Relaxed structures: Bi

In pure Bi, every Bi atom was replaced by Si, Ge or Sn. Each began in the structure of Bi, and the atoms and the lattice relaxed within its symmetry.

Si (Pm-3m), unstable to distortion according to a learned potential, relaxed in PBE (GPAW):
{"group": "Pm-3m", "cell": {"a": 2.534}, "sites": [["Si", "1b", 0.5, 0.5, 0.5]]}
